Computed properties of WTeCrMoSe12 (P4)

This crystal was modelled from WMoO6 (P4cc; itself made from WO3 by substitution) by replacing 50% of the W by Te in an ordered pattern, then replacing 50% of the Mo by Cr in an ordered pattern, then replacing O by Se.

PBEsol: plane-wave DFT (our DFT code), gave the structure
PET-OMAD-S: machine-learned potential, relaxed for itself
SCAN: meta-GGA DFT (VASP), at the PBEsol geometry

Computing times, on virtual CPUs of a shared Intel Xeon (Granite Rapids) server
Method | k-points | One run
PBEsol (our DFT code) | 5×5×3 | 2.2 min on 2 CPUs
SCAN (VASP) | 5×5×3 | not given
PET-OMAD-S | n/a | under 1 s on 1 CPU
One run is the wall time to compute the 16-atom cell from scratch, at fixed geometry with those k-points, plus any analysis of its bands, orbitals and charges, which differs between methods.

An atom moved by 1.1 Å as the cell relaxed, so its bonds may not be those that it was built with. The cell's proportions changed by 36% as it relaxed. A machine-learned potential finds that this structure, once disturbed, distorts and gains at least 30 meV per atom. The properties listed below are for a state with no moment on Cr. The density of states is a broadened average over interpolated bands, and can be 20% or more from the value at the Fermi level itself.

The crystal is tetragonal (P4). Its primitive cell in POSCAR format:
WTeCrMoSe12
1.0
0 0 6.1471
-6.1471 0 0
0 -12.547 0
Se Cr Mo Te W
12 1 1 1 1
Direct
0.3515 0.8513 0.7531
0.874 0.3371 0.2861
0.3371 0.126 0.2861
0.126 0.6629 0.2861
0.8513 0.6485 0.7531
0.6485 0.1487 0.7531
0.1487 0.3515 0.7531
0.6629 0.874 0.2861
0 0 0.0525
0.5 0.5 0.5159
0 0 0.5172
0.5 0.5 0.98
0 0 0.2205
0 0 0.6938
0.5 0.5 0.1698
0.5 0.5 0.6938

Property | Method and value
Formation energy (eV/atom) | PBEsol gives −0.022
Volume per atom (Å³) | PBEsol gives 29.63, PET-OMAD-S gives 29.65
Density of states within 0.4 eV of E_F (states/eV per atom) | PBEsol gives 0.28, SCAN gives 0.20

It has no band gap in PBEsol, and the states at the Fermi level are mainly Se p and Cr d.

At 0 K, PET-OMAD-S finds it unstable, with imaginary vibration at the zone centre (down to 38i cm⁻¹).